Relaxed structures: TaNiCo4

In TaNiCo4, every Ni atom was replaced by Al, Cu or Ir. Each began in the structure of TaNiCo4, and the atoms and the lattice relaxed within its symmetry.

TaNiCo4 (F-43m), spin-polarized, relaxed in r2SCAN (our DFT code):
{"group": "F-43m", "cell": {"a": 6.587}, "sites": [["Co", "16e", 0.1249, 0.1249, 0.6249], ["Ni", "4c", 0.25, 0.25, 0.25], ["Ta", "4a", 0, 0, 0]]}

TaNiCo4 (F-43m), spin-polarized, relaxed in TM (VASP):
{"group": "F-43m", "cell": {"a": 6.535}, "sites": [["Co", "16e", 0.1247, 0.1247, 0.6247], ["Ni", "4c", 0.25, 0.25, 0.25], ["Ta", "4a", 0, 0, 0]]}

TaNiCo4 (F-43m), spin-polarized, relaxed in r2SCAN+rVV10 (our DFT code):
{"group": "F-43m", "cell": {"a": 6.565}, "sites": [["Co", "16e", 0.1249, 0.1249, 0.6249], ["Ni", "4c", 0.25, 0.25, 0.25], ["Ta", "4a", 0, 0, 0]]}

TaNiCo4 (F-43m), spin-polarized, relaxed in HSE06 (our DFT code):
{"group": "F-43m", "cell": {"a": 6.655}, "sites": [["Co", "16e", 0.1264, 0.1264, 0.6264], ["Ni", "4c", 0.25, 0.25, 0.25], ["Ta", "4a", 0, 0, 0]]}

TaAlCo4 (F-43m), relaxed in TM (VASP):
{"group": "F-43m", "cell": {"a": 6.569}, "sites": [["Al", "4c", 0.25, 0.25, 0.25], ["Co", "16e", 0.1239, 0.1239, 0.6239], ["Ta", "4a", 0, 0, 0]]}

TaAlCo4 (F-43m), relaxed in r2SCAN+rVV10 (our DFT code):
{"group": "F-43m", "cell": {"a": 6.555}, "sites": [["Al", "4c", 0.25, 0.25, 0.25], ["Co", "16e", 0.1238, 0.1238, 0.6238], ["Ta", "4a", 0, 0, 0]]}

TaAlCo4 (F-43m), relaxed in HSE06 (our DFT code):
{"group": "F-43m", "cell": {"a": 6.548}, "sites": [["Al", "4c", 0.25, 0.25, 0.25], ["Co", "16e", 0.1233, 0.1233, 0.6233], ["Ta", "4a", 0, 0, 0]]}

TaCuCo4 (F-43m), spin-polarized, relaxed in TM (VASP):
{"group": "F-43m", "cell": {"a": 6.543}, "sites": [["Co", "16e", 0.125, 0.125, 0.625], ["Cu", "4c", 0.25, 0.25, 0.25], ["Ta", "4a", 0, 0, 0]]}

TaCuCo4 (F-43m), spin-polarized, relaxed in r2SCAN+rVV10 (our DFT code):
{"group": "F-43m", "cell": {"a": 6.593}, "sites": [["Co", "16e", 0.1251, 0.1251, 0.6251], ["Cu", "4c", 0.25, 0.25, 0.25], ["Ta", "4a", 0, 0, 0]]}

TaCuCo4 (F-43m), spin-polarized, relaxed in HSE06 (our DFT code):
{"group": "F-43m", "cell": {"a": 6.72}, "sites": [["Co", "16e", 0.1274, 0.1274, 0.6274], ["Cu", "4c", 0.25, 0.25, 0.25], ["Ta", "4a", 0, 0, 0]]}

TaIrCo4 (F-43m), spin-polarized, relaxed in TM (VASP):
{"group": "F-43m", "cell": {"a": 6.615}, "sites": [["Co", "16e", 0.1249, 0.1249, 0.6249], ["Ir", "4c", 0.25, 0.25, 0.25], ["Ta", "4a", 0, 0, 0]]}

TaIrCo4 (F-43m), spin-polarized, relaxed in r2SCAN+rVV10 (our DFT code):
{"group": "F-43m", "cell": {"a": 6.642}, "sites": [["Co", "16e", 0.1248, 0.1248, 0.6248], ["Ir", "4c", 0.25, 0.25, 0.25], ["Ta", "4a", 0, 0, 0]]}

TaIrCo4 (F-43m), spin-polarized, relaxed in HSE06 (our DFT code):
{"group": "F-43m", "cell": {"a": 6.736}, "sites": [["Co", "16e", 0.1284, 0.1284, 0.6284], ["Ir", "4c", 0.25, 0.25, 0.25], ["Ta", "4a", 0, 0, 0]]}

TaAlCo4 (F-43m), held on the lattice of TaNiCo4, relaxed in r2SCAN (our DFT code):
{"group": "F-43m", "cell": {"a": 6.587}, "sites": [["Al", "4c", 0.25, 0.25, 0.25], ["Co", "16e", 0.1237, 0.1237, 0.6237], ["Ta", "4a", 0, 0, 0]]}

TaAlCo4 (F-43m), held on the lattice of TaNiCo4, relaxed in PBEsol (our DFT code):
{"group": "F-43m", "cell": {"a": 6.497}, "sites": [["Al", "4c", 0.25, 0.25, 0.25], ["Co", "16e", 0.1239, 0.1239, 0.6239], ["Ta", "4a", 0, 0, 0]]}

TaAlCo4 (F-43m), held on the lattice of TaNiCo4, relaxed in TM (VASP):
{"group": "F-43m", "cell": {"a": 6.535}, "sites": [["Al", "4c", 0.25, 0.25, 0.25], ["Co", "16e", 0.124, 0.124, 0.624], ["Ta", "4a", 0, 0, 0]]}

TaAlCo4 (F-43m), held on the lattice of TaNiCo4, relaxed in r2SCAN+rVV10 (our DFT code):
{"group": "F-43m", "cell": {"a": 6.565}, "sites": [["Al", "4c", 0.25, 0.25, 0.25], ["Co", "16e", 0.1237, 0.1237, 0.6237], ["Ta", "4a", 0, 0, 0]]}

TaAlCo4 (F-43m), held on the lattice of TaNiCo4, relaxed in HSE06 (our DFT code):
{"group": "F-43m", "cell": {"a": 6.655}, "sites": [["Al", "4c", 0.25, 0.25, 0.25], ["Co", "16e", 0.1231, 0.1231, 0.6231], ["Ta", "4a", 0, 0, 0]]}
